Relaxed structures: CdI2

Sheets with different numbers of (0001) layers were taken from layered CdI2, stacked as in the bulk. Each sheet stands free in vacuum, and its atoms and in-plane lattice relaxed.

A sheet of CdI2 (P3m1), 1 layer, relaxed in PBE+D3(BJ) (VASP):
3
Lattice="4.2425 0 0 -2.1212 3.6741 0 0 0 16.4627" pbc="T T F"
I 2.121 1.225 6.489
Cd 0 0 8.231
I 0 2.449 9.973
